NaCr3O2F6 (P21/c)

The starting structure is that of LiV3O2F6 (P21/c), with V replaced by Cr, and Li replaced by Na.

VASP relaxed the atoms and the lattice in PBE+U, with PBE PAW potentials (O, F, Na_pv, Cr_pv), a 520 eV cutoff, Gaussian smearing of 0.05 eV, U = 3.7 eV on Cr d and 4×5×2 k-points along the computed cell's own vectors. r2SCAN was run once at that geometry, with no U, from the same starting spins. Its potential for Cr has the 3p shell in the core. The spins are collinear and spin–orbit coupling is left out, so no moment has an orbital part. An atom's moment is the part within a sphere round it, so the atoms' moments needn't add up to the cell's. In a test, such moments on V to Ni lay typically 0.2 to 0.4 μB from measured ordered moments. In a test, a search of spin orders like the one below ended with antiparallel spins for three in four known antiferromagnets, and with parallel ones for seven in eight ferromagnets.

Computing times, on virtual CPUs of a shared server
Method | k-points | Work | Runs | Total CPU time
PBE+U (VASP) | 4×5×2 | 1 cell of 24 atoms, relaxed | 6 | 4.4 h
r2SCAN (VASP) | 4×5×2 | 1 cell of 24 atoms, fixed geometry | 1 | 86 min
A total includes any relaxation, mostly from another method's geometry, and further runs for band edges, spin states, other properties or references, whose cells and meshes can differ.

The PBE+U formation energy is against the pure elements, each relaxed by the same method but with no U on Cr. It includes the fitted corrections of Wang et al. (2021) that the Materials Project uses: −0.687 eV for each O, −0.462 eV for each F and −1.999 eV for each Cr. In a test on known compounds, such values lay typically 0.05 eV per atom from measured enthalpies, and over 0.18 in one case of ten. It doesn't show whether the crystal is stable against other compounds.

Net spin moment of the 24-atom cell: PBE+U gives 6.00 μB, r2SCAN gives 6.00 μB
Formation energy: PBE+U gives −2.826 eV/atom
Volume: PBE+U gives 11.74 Å³ per atom

In PBE+U the state given has antiparallel spins that don't cancel, and a gap at the computed k-points. Its spins started with sizes of 4 μB on Cr. The crystal was first relaxed from a start with parallel spins, and two other patterns of signs were then tried at that geometry. The lower lay 2 meV per atom of Cr below the first state, so it was relaxed in its turn and is the one given. The first had parallel spins, with a net moment of 18.00 μB for this cell. So small a difference leaves the true order open. The relaxation kept the symmetry of the atoms and their starting spins. Any distortions of under 0.02 Å were then averaged out.

The crystal is monoclinic, P21/c (No. 14), with a = 5.667 Å, b = 4.794 Å, c = 10.457 Å, β = 97.4°. These and the sites are of the conventional cell, and the computed one has 24 atoms.

Element | Site | Position | Spin moment in PBE+U (μB) | Spin moment in r2SCAN (μB)
O | 4e | 0.5191, 0.3072, 0.1723 | −0.02 | −0.01
F | 4e | 0.3074, 0.3115, 0.4194 | 0.00 | 0.00
F | 4e | 0.2267, 0.6611, 0.0734 | 0.00 | 0.00
F | 4e | 0.0138, 0.2153, 0.1930 | 0.00 | 0.01
Na | 2a | 0, 0, 0 | 0.00 | 0.00
Cr | 2d | 1/2, 0, 1/2 | −2.90 | −2.83
Cr | 4e | 0.7256, 0.0070, 0.2485 | 2.93 | 2.87